Relaxed structures: MoW

In MoW, every W atom was replaced by Fe, Nb or Ta. Each began in the structure of MoW, and the atoms and the lattice relaxed within its symmetry.

MoW (Pm-3m), relaxed in HSE12s:
{"group": "Pm-3m", "cell": {"a": 3.144}, "sites": [["Mo", "1b", 0.5, 0.5, 0.5], ["W", "1a", 0, 0, 0]]}

FeMo (Pm-3m), spin-polarized, relaxed in PBEsol:
{"group": "Pm-3m", "cell": {"a": 2.968}, "sites": [["Fe", "1a", 0, 0, 0], ["Mo", "1b", 0.5, 0.5, 0.5]]}

FeMo (Pm-3m), spin-polarized, relaxed in r2SCAN:
{"group": "Pm-3m", "cell": {"a": 3.018}, "sites": [["Fe", "1a", 0, 0, 0], ["Mo", "1b", 0.5, 0.5, 0.5]]}

NbMo (Pm-3m), relaxed in HSE06:
{"group": "Pm-3m", "cell": {"a": 3.204}, "sites": [["Mo", "1b", 0.5, 0.5, 0.5], ["Nb", "1a", 0, 0, 0]]}

NbMo (Pm-3m), relaxed in HSE12s:
{"group": "Pm-3m", "cell": {"a": 3.2}, "sites": [["Mo", "1b", 0.5, 0.5, 0.5], ["Nb", "1a", 0, 0, 0]]}

TaMo (Pm-3m), relaxed in HSE06:
{"group": "Pm-3m", "cell": {"a": 3.208}, "sites": [["Mo", "1b", 0.5, 0.5, 0.5], ["Ta", "1a", 0, 0, 0]]}

TaMo (Pm-3m), relaxed in HSE12s:
{"group": "Pm-3m", "cell": {"a": 3.206}, "sites": [["Mo", "1b", 0.5, 0.5, 0.5], ["Ta", "1a", 0, 0, 0]]}

TaMo (Pm-3m), held on the lattice of MoW, relaxed in PBEsol:
{"group": "Pm-3m", "cell": {"a": 3.141}, "sites": [["Mo", "1b", 0.5, 0.5, 0.5], ["Ta", "1a", 0, 0, 0]]}

TaMo (Pm-3m), held on the lattice of MoW, relaxed in r2SCAN:
{"group": "Pm-3m", "cell": {"a": 3.159}, "sites": [["Mo", "1b", 0.5, 0.5, 0.5], ["Ta", "1a", 0, 0, 0]]}

TaMo (Pm-3m), held on the lattice of MoW, relaxed in HSE06:
{"group": "Pm-3m", "cell": {"a": 3.149}, "sites": [["Mo", "1b", 0.5, 0.5, 0.5], ["Ta", "1a", 0, 0, 0]]}

TaMo (Pm-3m), held on the lattice of MoW, relaxed in HSE12s:
{"group": "Pm-3m", "cell": {"a": 3.144}, "sites": [["Mo", "1b", 0.5, 0.5, 0.5], ["Ta", "1a", 0, 0, 0]]}
